Relaxed structures: AgGaS2

In AgGaS2, one Ag atom in 8 was replaced by Li, Al or Ti. All runs used one cell of 32 atoms, in which the atoms and the lattice relaxed.

Li substituting for Ag in AgGaS2 (I-42d), 1 in 8, relaxed in r2SCAN:
{"group": "I-4", "cell": {"a": 8.116, "c": 20.75}, "sites": [["Ag", "2a", 0, 0, 0], ["Ag", "2c", 0, 0.5, 0.25], ["Ag", "2d", 0, 0.5, 0.75], ["Ag", "8g", 0.2431, 0.7503, 0.6238], ["Ga", "4e", 0, 0, 0.2491], ["Ga", "4f", 0, 0.5, 0.0006], ["Ga", "8g", 0.2493, 0.2496, 0.6244], ["Li", "2b", 0, 0, 0.5], ["S", "8g", 0.0175, 0.2694, 0.0632], ["S", "8g", 0.0191, 0.7684, 0.8134], ["S", "8g", 0.0196, 0.7702, 0.3123], ["S", "8g", 0.0224, 0.2638, 0.5591]]}

Li substituting for Ag in AgGaS2 (I-42d), 1 in 8, relaxed in PBEsol:
{"group": "I-4", "cell": {"a": 7.983, "c": 20.901}, "sites": [["Ag", "2a", 0, 0, 0], ["Ag", "2c", 0, 0.5, 0.25], ["Ag", "2d", 0, 0.5, 0.75], ["Ag", "8g", 0.2426, 0.7512, 0.6234], ["Ga", "4e", 0, 0, 0.2492], ["Ga", "4f", 0, 0.5, 0.0006], ["Ga", "8g", 0.2498, 0.2502, 0.6246], ["Li", "2b", 0, 0, 0.5], ["S", "8g", 0.0137, 0.2656, 0.0632], ["S", "8g", 0.0146, 0.7649, 0.8134], ["S", "8g", 0.0161, 0.7665, 0.3123], ["S", "8g", 0.0197, 0.2613, 0.5594]]}

Li substituting for Ag in AgGaS2 (I-42d), 1 in 8, relaxed in HSE06:
{"group": "I-4", "cell": {"a": 8.132, "c": 20.88}, "sites": [["Ag", "2a", 0, 0, 0], ["Ag", "2c", 0, 0.5, 0.25], ["Ag", "2d", 0, 0.5, 0.75], ["Ag", "8g", 0.2434, 0.7508, 0.6235], ["Ga", "4e", 0, 0, 0.249], ["Ga", "4f", 0, 0.5, 0.0005], ["Ga", "8g", 0.2491, 0.2495, 0.6244], ["Li", "2b", 0, 0, 0.5], ["S", "8g", 0.0185, 0.27, 0.0631], ["S", "8g", 0.0195, 0.769, 0.8135], ["S", "8g", 0.0201, 0.7709, 0.3123], ["S", "8g", 0.023, 0.264, 0.559]]}

Al substituting for Ag in AgGaS2 (I-42d), 1 in 8, relaxed in r2SCAN:
{"group": "I-4", "cell": {"a": 8.159, "c": 20.855}, "sites": [["Ag", "2a", 0, 0, 0], ["Ag", "2c", 0, 0.5, 0.25], ["Ag", "2d", 0, 0.5, 0.75], ["Ag", "8g", 0.2489, 0.2493, 0.3767], ["Al", "2b", 0, 0, 0.5], ["Ga", "4e", 0, 0, 0.244], ["Ga", "4f", 0, 0.5, 0.5027], ["Ga", "8g", 0.2355, 0.7463, 0.373], ["S", "8g", 0.0124, 0.7715, 0.3081], ["S", "8g", 0.0209, 0.2695, 0.0636], ["S", "8g", 0.0221, 0.7632, 0.8163], ["S", "8g", 0.0225, 0.2338, 0.5595]]}

Al substituting for Ag in AgGaS2 (I-42d), 1 in 8, relaxed in PBEsol:
{"group": "I-4", "cell": {"a": 8.014, "c": 21.113}, "sites": [["Ag", "2a", 0, 0, 0], ["Ag", "2c", 0, 0.5, 0.25], ["Ag", "2d", 0, 0.5, 0.75], ["Ag", "8g", 0.2474, 0.2483, 0.3773], ["Al", "2b", 0, 0, 0.5], ["Ga", "4e", 0, 0, 0.2446], ["Ga", "4f", 0, 0.5, 0.5003], ["Ga", "8g", 0.2379, 0.7464, 0.3725], ["S", "8g", 0.0088, 0.7681, 0.3089], ["S", "8g", 0.0163, 0.7597, 0.8158], ["S", "8g", 0.0176, 0.2641, 0.0637], ["S", "8g", 0.0189, 0.2385, 0.5595]]}

Al substituting for Ag in AgGaS2 (I-42d), 1 in 8, relaxed in HSE06:
{"group": "I-4", "cell": {"a": 8.179, "c": 20.998}, "sites": [["Ag", "2a", 0, 0, 0], ["Ag", "2c", 0, 0.5, 0.25], ["Ag", "2d", 0, 0.5, 0.75], ["Ag", "8g", 0.2482, 0.7511, 0.6233], ["Al", "2b", 0, 0, 0.5], ["Ga", "4e", 0, 0, 0.2444], ["Ga", "4f", 0, 0.5, 0.5019], ["Ga", "8g", 0.2359, 0.7467, 0.3731], ["S", "8g", 0.0134, 0.7721, 0.3083], ["S", "8g", 0.0213, 0.2697, 0.064], ["S", "8g", 0.023, 0.7643, 0.8159], ["S", "8g", 0.0236, 0.2347, 0.559]]}

Ti substituting for Ag in AgGaS2 (I-42d), 1 in 8, spin-polarized, relaxed in r2SCAN (doubtful: two programs disagree under PBEsol):
{"group": "I-4", "cell": {"a": 8.117, "c": 21.093}, "sites": [["Ag", "2a", 0, 0, 0], ["Ag", "2c", 0, 0.5, 0.25], ["Ag", "2d", 0, 0.5, 0.75], ["Ag", "8g", 0.2457, 0.7518, 0.6233], ["Ga", "4e", 0, 0, 0.2488], ["Ga", "4f", 0, 0.5, 0.0019], ["Ga", "8g", 0.2474, 0.2513, 0.1267], ["S", "8g", 0.0164, 0.7677, 0.8135], ["S", "8g", 0.0175, 0.7696, 0.3117], ["S", "8g", 0.0189, 0.2681, 0.0631], ["S", "8g", 0.023, 0.2606, 0.56], ["Ti", "2b", 0, 0, 0.5]]}

Ti substituting for Ag in AgGaS2 (I-42d), 1 in 8, spin-polarized, relaxed in PBEsol (doubtful: two programs disagree under PBEsol):
{"group": "I-4", "cell": {"a": 7.974, "c": 21.253}, "sites": [["Ag", "2a", 0, 0, 0], ["Ag", "2c", 0, 0.5, 0.25], ["Ag", "2d", 0, 0.5, 0.75], ["Ag", "8g", 0.2446, 0.7544, 0.6221], ["Ga", "4e", 0, 0, 0.2483], ["Ga", "4f", 0, 0.5, 0.0018], ["Ga", "8g", 0.2475, 0.2512, 0.1271], ["S", "8g", 0.0105, 0.7636, 0.8139], ["S", "8g", 0.0136, 0.7661, 0.3114], ["S", "8g", 0.016, 0.2642, 0.0632], ["S", "8g", 0.0204, 0.2545, 0.5597], ["Ti", "2b", 0, 0, 0.5]]}

Ti substituting for Ag in AgGaS2 (I-42d), 1 in 8, spin-polarized, relaxed in HSE06:
{"group": "I-4", "cell": {"a": 8.143, "c": 21.214}, "sites": [["Ag", "2a", 0, 0, 0], ["Ag", "2c", 0, 0.5, 0.25], ["Ag", "2d", 0, 0.5, 0.75], ["Ag", "8g", 0.2469, 0.7522, 0.6235], ["Ga", "4e", 0, 0, 0.2485], ["Ga", "4f", 0, 0.5, 0.0021], ["Ga", "8g", 0.2476, 0.2519, 0.1267], ["S", "8g", 0.0176, 0.7681, 0.8135], ["S", "8g", 0.018, 0.7706, 0.3116], ["S", "8g", 0.0201, 0.2684, 0.0633], ["S", "8g", 0.0234, 0.2619, 0.5605], ["Ti", "2b", 0, 0, 0.5]]}
